Relaxed structures: Ge2NPO

Biaxial strain was applied to Ge2NPO in the (001) plane. Positive strain is tensile. Indices refer to the conventional cell of the ordered crystal (Cc). The atoms and the rest of the lattice relaxed, so that the only stress is the imposed one.

Ge2NPO (Cc), relaxed in PBEsol (VASP):
{"group": "Cc", "cell": {"a": 9.493, "b": 6.199, "c": 5.606, "beta": 96.83}, "sites": [["Ge", "4a", 0.1565, 0.1428, 0.382], ["Ge", "4a", 0.3184, 0.3122, 0.8614], ["N", "4a", 0.1867, 0.1152, 0.7175], ["O", "4a", 0.4926, 0.226, 0.7926], ["P", "4a", 0.3458, 0.328, 0.2745]]}

Ge2NPO (Cc), +1.2% biaxial strain in the (001) plane, relaxed in PBEsol (VASP):
{"group": "Cc", "cell": {"a": 9.608, "b": 6.273, "c": 5.594, "beta": 96.71}, "sites": [["Ge", "4a", 0.1567, 0.1408, 0.3822], ["Ge", "4a", 0.3186, 0.3123, 0.8602], ["N", "4a", 0.1898, 0.1138, 0.7181], ["O", "4a", 0.4929, 0.2341, 0.7938], ["P", "4a", 0.342, 0.3302, 0.2737]]}

Ge2NPO (Cc), +2.4% biaxial strain in the (001) plane, relaxed in PBEsol (VASP):
{"group": "Cc", "cell": {"a": 9.722, "b": 6.347, "c": 5.581, "beta": 96.65}, "sites": [["Ge", "4a", 0.1811, 0.1875, 0.641], ["Ge", "4a", 0.3431, 0.3611, 0.1178], ["N", "4a", 0.3071, 0.3874, 0.7814], ["O", "4a", 0.0069, 0.2579, 0.7049], ["P", "4a", 0.1618, 0.1677, 0.2269]]}

Ge2NPO (Cc), +3.6% biaxial strain in the (001) plane, relaxed in PBEsol (VASP):
{"group": "Cc", "cell": {"a": 9.836, "b": 6.421, "c": 5.567, "beta": 96.64}, "sites": [["Ge", "4a", 0.1571, 0.137, 0.3822], ["Ge", "4a", 0.3192, 0.3128, 0.8579], ["N", "4a", 0.1958, 0.1113, 0.7189], ["O", "4a", 0.4933, 0.2503, 0.7965], ["P", "4a", 0.3345, 0.3342, 0.2725]]}

Ge2NPO (Cc), +3.6% biaxial strain in the (001) plane, other dimensions held, relaxed in PBEsol (VASP):
{"group": "Cc", "cell": {"a": 9.836, "b": 6.421, "c": 5.609, "beta": 97.07}, "sites": [["Ge", "4a", 0.1575, 0.1361, 0.3823], ["Ge", "4a", 0.319, 0.3136, 0.8584], ["N", "4a", 0.1965, 0.1111, 0.7178], ["O", "4a", 0.493, 0.2517, 0.798], ["P", "4a", 0.3341, 0.3337, 0.2715]]}
